Relaxed structures: Lu2ScAlO6

One point defect at a time was put into Lu2ScAlO6: Lu-on-Al antisite; Al-on-Sc antisite; Lu vacancy. The perfect cell has 40 atoms. Its lattice was held, and the atoms relaxed.

A neutral Lu-on-Al antisite in Lu2ScAlO6 (C2/m), 40-atom cell, relaxed in r2SCAN:
{"group": "C2/m", "cell": {"a": 10.621, "b": 10.73, "c": 9.272, "beta": 123.06}, "sites": [["Al", "2a", 0, 0, 0], ["Al", "4h", 0, 0.2478, 0.5], ["Lu", "2b", 0, 0.5, 0], ["Lu", "4i", 0.1016, 0, 0.7464], ["Lu", "4i", 0.1076, 0.5, 0.7313], ["Lu", "8j", 0.1096, 0.2426, 0.2538], ["O", "4i", 0.1765, 0, 0.2386], ["O", "4i", 0.2004, 0.5, 0.2544], ["O", "8j", 0.0808, 0.3715, 0.9014], ["O", "8j", 0.0818, 0.1285, 0.429], ["O", "8j", 0.0837, 0.1206, 0.9323], ["O", "8j", 0.0887, 0.3705, 0.4408], ["O", "8j", 0.1846, 0.2445, 0.7374], ["Sc", "4e", 0.25, 0.25, 0], ["Sc", "4i", 0.2493, 0, 0.5032]]}

A neutral Lu-on-Al antisite in Lu2ScAlO6 (C2/m), 40-atom cell, relaxed in PBEsol:
{"group": "C2/m", "cell": {"a": 10.599, "b": 10.703, "c": 9.249, "beta": 123.14}, "sites": [["Al", "2a", 0, 0, 0], ["Al", "4h", 0, 0.2478, 0.5], ["Lu", "2b", 0, 0.5, 0], ["Lu", "4i", 0.1015, 0, 0.7466], ["Lu", "4i", 0.1073, 0.5, 0.7314], ["Lu", "8j", 0.1095, 0.2428, 0.2538], ["O", "4i", 0.1769, 0, 0.239], ["O", "4i", 0.2006, 0.5, 0.2546], ["O", "8j", 0.0806, 0.3716, 0.9008], ["O", "8j", 0.082, 0.1283, 0.4288], ["O", "8j", 0.0838, 0.121, 0.9319], ["O", "8j", 0.0887, 0.3707, 0.4403], ["O", "8j", 0.185, 0.2443, 0.738], ["Sc", "4e", 0.25, 0.25, 0], ["Sc", "4i", 0.2494, 0, 0.5032]]}

A neutral Lu-on-Al antisite in Lu2ScAlO6 (C2/m), 40-atom cell, relaxed in r2SCAN+D3(BJ)-ATM:
{"group": "C2/m", "cell": {"a": 10.609, "b": 10.709, "c": 9.255, "beta": 123.12}, "sites": [["Al", "2a", 0, 0, 0], ["Al", "4h", 0, 0.2477, 0.5], ["Lu", "2b", 0, 0.5, 0], ["Lu", "4i", 0.1018, 0, 0.7465], ["Lu", "4i", 0.1076, 0.5, 0.7312], ["Lu", "8j", 0.1099, 0.2426, 0.2538], ["O", "4i", 0.1763, 0, 0.2385], ["O", "4i", 0.2004, 0.5, 0.2545], ["O", "8j", 0.0807, 0.3715, 0.9012], ["O", "8j", 0.0819, 0.1285, 0.4292], ["O", "8j", 0.0838, 0.1207, 0.9326], ["O", "8j", 0.0889, 0.3704, 0.4411], ["O", "8j", 0.1843, 0.2443, 0.7374], ["Sc", "4e", 0.25, 0.25, 0], ["Sc", "4i", 0.2493, 0, 0.5031]]}

A neutral Al-on-Sc antisite in Lu2ScAlO6 (C2/m), 40-atom cell, relaxed in r2SCAN:
{"group": "C2/m", "cell": {"a": 10.621, "b": 10.73, "c": 9.272, "beta": 123.06}, "sites": [["Al", "2c", 0, 0, 0.5], ["Al", "4f", 0.25, 0.25, 0.5], ["Al", "4i", 0.2406, 0.5, 0.9897], ["Lu", "4i", 0.1405, 0, 0.2552], ["Lu", "4i", 0.1502, 0.5, 0.2595], ["Lu", "8j", 0.1381, 0.243, 0.7489], ["O", "4i", 0.0612, 0, 0.7402], ["O", "4i", 0.0641, 0.5, 0.7601], ["O", "8j", 0.0724, 0.2531, 0.2628], ["O", "8j", 0.1544, 0.1243, 0.5601], ["O", "8j", 0.1672, 0.1212, 0.0676], ["O", "8j", 0.1675, 0.3699, 0.5711], ["O", "8j", 0.1685, 0.3801, 0.0729], ["Sc", "2d", 0, 0.5, 0.5], ["Sc", "4g", 0, 0.2506, 0]]}

A neutral Al-on-Sc antisite in Lu2ScAlO6 (C2/m), 40-atom cell, relaxed in PBEsol:
{"group": "C2/m", "cell": {"a": 10.599, "b": 10.703, "c": 9.249, "beta": 123.14}, "sites": [["Al", "2c", 0, 0, 0.5], ["Al", "4f", 0.25, 0.25, 0.5], ["Al", "4i", 0.2436, 0.5, 0.9933], ["Lu", "4i", 0.1409, 0, 0.2545], ["Lu", "4i", 0.1496, 0.5, 0.2592], ["Lu", "8j", 0.1386, 0.2442, 0.7491], ["O", "4i", 0.0623, 0, 0.7432], ["O", "4i", 0.0645, 0.5, 0.7598], ["O", "8j", 0.0718, 0.2536, 0.2622], ["O", "8j", 0.1544, 0.1242, 0.5605], ["O", "8j", 0.1669, 0.1215, 0.0683], ["O", "8j", 0.1675, 0.3703, 0.5716], ["O", "8j", 0.1686, 0.3797, 0.0737], ["Sc", "2d", 0, 0.5, 0.5], ["Sc", "4g", 0, 0.2509, 0]]}

A neutral Al-on-Sc antisite in Lu2ScAlO6 (C2/m), 40-atom cell, relaxed in r2SCAN+D3(BJ)-ATM:
{"group": "C2/m", "cell": {"a": 10.609, "b": 10.709, "c": 9.255, "beta": 123.12}, "sites": [["Al", "2c", 0, 0, 0.5], ["Al", "4f", 0.25, 0.25, 0.5], ["Al", "4i", 0.2419, 0.5, 0.9913], ["Lu", "4i", 0.1403, 0, 0.2548], ["Lu", "4i", 0.1499, 0.5, 0.2597], ["Lu", "8j", 0.1379, 0.2434, 0.7489], ["O", "4i", 0.062, 0, 0.7414], ["O", "4i", 0.0647, 0.5, 0.7603], ["O", "8j", 0.0726, 0.2534, 0.2629], ["O", "8j", 0.154, 0.1243, 0.5596], ["O", "8j", 0.1669, 0.1212, 0.0673], ["O", "8j", 0.1675, 0.37, 0.571], ["O", "8j", 0.1685, 0.3801, 0.073], ["Sc", "2d", 0, 0.5, 0.5], ["Sc", "4g", 0, 0.2508, 0]]}

A neutral Lu vacancy in Lu2ScAlO6 (C2/m), 40-atom cell, spin-polarized, relaxed in r2SCAN:
39
Lattice="-3.0047 5.3652 4.3785 -3.0047 -5.3652 4.3785 9.2696 0 0.226" pbc="T T T"
Sc 4.596 0 0.176
O 6.66 0 0.792
Lu 1.54 0 1.346
O -0.25 -1.264 1.404
O -0.25 1.264 1.404
O 4.241 -1.529 1.467
O 4.241 1.529 1.467
Al -1.473 0 2.169
O 6.878 -1.461 3.034
O 1.98 -1.431 3.049
O 1.98 1.431 3.049
O 6.878 1.461 3.034
Lu 0.081 -2.624 3.163
Lu 0.081 2.624 3.163
O -0.358 0 3.819
O 4.208 -2.904 3.975
O 4.208 2.904 3.975
Sc 1.608 0 4.449
Sc 6.234 -2.622 4.569
Sc 6.234 2.622 4.569
O -0.999 -2.61 5.048
O -0.999 2.61 5.048
O 3.584 0 5.332
Lu -1.531 0 5.69
Lu 3.094 -2.647 5.816
Lu 3.094 2.647 5.816
O -3.394 -1.309 5.874
O -3.394 1.309 5.874
O 1.255 -1.327 5.98
O 1.255 1.327 5.98
Al 0.107 -2.638 6.709
Al -4.465 0 6.665
Al 0.107 2.638 6.709
O -1.074 -1.355 7.384
O -1.074 1.355 7.384
O 3.591 -1.27 7.517
O 3.591 1.27 7.517
Lu 1.772 0 7.71
O -3.412 0 8.242

A neutral Lu vacancy in Lu2ScAlO6 (C2/m), 40-atom cell, spin-polarized, relaxed in PBEsol:
39
Lattice="-3.0007 5.3514 4.368 -3.0007 -5.3514 4.368 9.2468 0 0.2183" pbc="T T T"
Sc 4.609 0 0.188
O 6.638 0 0.779
Lu 1.532 0 1.34
O 4.237 -1.536 1.44
O -0.245 -1.267 1.397
O -0.245 1.267 1.397
O 4.237 1.536 1.44
Al 3.109 -2.713 2.324
Al 3.109 2.713 2.324
Al 7.767 0 2.364
O 6.867 -1.47 3.016
O 1.967 -1.421 3.033
O 1.967 1.421 3.033
O 6.867 1.47 3.016
Lu 0.083 -2.619 3.159
Lu 0.083 2.619 3.159
O -0.358 0 3.815
O 4.2 -2.878 3.956
O 4.2 2.878 3.956
Sc 1.642 0 4.447
Sc 6.201 -2.602 4.548
Sc 6.201 2.602 4.548
O -1.008 -2.595 5.03
O -1.008 2.595 5.03
O 3.544 0 5.346
Lu -1.522 0 5.684
Lu 3.08 -2.628 5.788
Lu 3.08 2.628 5.788
O -3.385 -1.307 5.863
O -3.385 1.307 5.863
O 1.237 -1.318 5.962
O 1.237 1.318 5.962
Al -4.479 0 6.628
O -1.082 -1.353 7.364
O -1.082 1.353 7.364
O 3.574 -1.274 7.513
O 3.574 1.274 7.513
Lu 1.763 0 7.683
O -3.409 0 8.223

A neutral Lu vacancy in Lu2ScAlO6 (C2/m), 40-atom cell, spin-polarized, relaxed in r2SCAN+D3(BJ)-ATM:
39
Lattice="-3.0024 5.3544 4.3728 -3.0024 -5.3544 4.3728 9.2519 0 0.2186" pbc="T T T"
Sc 4.588 0 0.173
O 6.646 0 0.788
Lu 1.54 0 1.341
O -0.252 -1.261 1.4
O -0.252 1.261 1.4
O 4.231 -1.524 1.465
O 4.231 1.524 1.465
Al -1.471 0 2.164
O 6.863 -1.458 3.023
O 1.975 -1.428 3.044
O 1.975 1.428 3.044
O 6.863 1.458 3.023
Lu 0.077 -2.619 3.159
Lu 0.077 2.619 3.159
O -0.36 0 3.81
O 4.199 -2.899 3.963
O 4.199 2.899 3.963
Sc 1.602 0 4.439
Sc 6.218 -2.616 4.555
Sc 6.218 2.616 4.555
O -1.001 -2.606 5.042
O -1.001 2.606 5.042
O 3.575 0 5.317
Lu -1.531 0 5.679
Lu 3.085 -2.641 5.8
Lu 3.085 2.641 5.8
O -3.393 -1.306 5.864
O -3.393 1.306 5.864
O 1.246 -1.325 5.967
O 1.246 1.325 5.967
Al 0.101 -2.633 6.698
Al -4.461 0 6.655
Al 0.101 2.633 6.698
O -1.077 -1.353 7.374
O -1.077 1.353 7.374
O 3.58 -1.268 7.5
O 3.58 1.268 7.5
Lu 1.762 0 7.697
O -3.41 0 8.228
